YMoW3Cu3O12 (R-3)

This crystal was built from YCr4Cu3O12 (Im-3) by replacing Cr by W, then replacing 25% of the W by Mo in an ordered pattern.

How was it computed?
Structure relaxed by r2SCAN in our DFT code. Relaxed separately: PBEsol (our DFT code).

Computing times, on virtual CPUs of a shared AMD EPYC server
Method | k-points | One run
r2SCAN (our DFT code) | 7×7×7 | 3 min on 2 CPUs
r2SCAN (VASP) | 7×7×7 | not given
PBEsol (our DFT code) | 7×7×7 | 91 s on 2 CPUs
r2SCAN (our DFT code, second run) | 7×7×7 | 93 s on 2 CPUs
HSE03 (our DFT code) | 7×7×7 | 2.1 min on 16 CPUs
HSE06 (our DFT code) | 7×7×7 | 2 min on 16 CPUs
One run is the wall time to compute the 20-atom cell from scratch, at fixed geometry with those k-points, plus any analysis of its bands, orbitals and charges, which differs between methods.

r2SCAN tends to overstate a metal's moments. r2SCAN often misses the gap of magnetic compounds like this one. The density of states is a broadened average over interpolated bands, and can be 20% or more from the value at the Fermi level itself. The spins were started parallel, and another order may lie lower.

Where are the atoms?
The crystal is trigonal (R-3). Its primitive cell in extended XYZ format, in Å:
20
Lattice="-3.8798 3.8798 3.8798 3.7971 -3.7971 3.7144 3.7971 3.7144 -3.7971" pbc="T T T"
O 5.362 1.268 -0.102
O -1.648 2.529 3.899
O 1.536 2.407 3.789
O 2.178 1.39 0.008
O 2.446 3.695 -1.565
O 1.268 0.102 5.362
O 1.39 -0.008 2.178
O 2.325 3.805 1.619
O 0.019 2.232 1.351
O 3.695 1.565 2.446
O 3.805 -1.619 2.325
O -0.091 5.416 1.473
Mo -1.94 1.94 1.94
W 1.857 1.899 1.899
W 1.899 -1.899 1.857
W 1.899 1.857 -1.899
Cu -0.041 0.041 3.797
Cu -0.041 3.797 0.041
Cu 3.797 -0.041 -0.041
Y 0 0 0

What does the calculation predict?
Formation energy (eV/atom): r2SCAN gives −1.861, PBEsol gives −1.723
Spin moment per atom (μB): r2SCAN gives 0.00, PBEsol gives 0.03
Volume per atom (Å³): r2SCAN gives 10.95, PBEsol gives 10.72
Density of states within 0.4 eV of E_F (states/eV per atom): r2SCAN gives 0.29, PBEsol gives 0.42

It has no band gap in r2SCAN, and the states at the Fermi level are mainly W d.

What is known of its stability?
At 0 K, the machine-learned potential MACE-MPA-0 finds it unstable, with imaginary vibration at the zone centre (down to 300i cm⁻¹). Its r2SCAN energy of mixing from YW4Cu3O12 and YMo4Cu3O12 in the Im-3 structure is −43 meV/atom.